Relaxed structures: LiSbO2

In LiSbO2, every Sb atom was replaced by P, As or Bi. Each began in the structure of LiSbO2, and the atoms and the lattice relaxed within its symmetry.

LiAsO2 (P4mm), unstable to distortion according to a learned potential, relaxed in rev-vdW-DF2 (VASP):
{"group": "P4mm", "cell": {"a": 3.648, "c": 3.668}, "sites": [["As", "1a", 0, 0, 0.8036], ["Li", "1b", 0.5, 0.5, 0.1678], ["O", "2c", 0, 0.5, 0.0143]]}

LiBiO2 (P4mm), relaxed in rev-vdW-DF2 (VASP):
{"group": "P4mm", "cell": {"a": 3.952, "c": 3.615}, "sites": [["Bi", "1a", 0, 0, 0.7599], ["Li", "1b", 0.5, 0.5, 0.1326], ["O", "2c", 0, 0.5, 0.0538]]}

LiAsO2 (P4mm), held on the lattice of LiSbO2, relaxed in rev-vdW-DF2 (VASP):
{"group": "P4mm", "cell": {"a": 3.794, "c": 4.06}, "sites": [["As", "1a", 0, 0, 0.8427], ["Li", "1b", 0.5, 0.5, 0.1283], ["O", "2c", 0, 0.5, 0.0145]]}
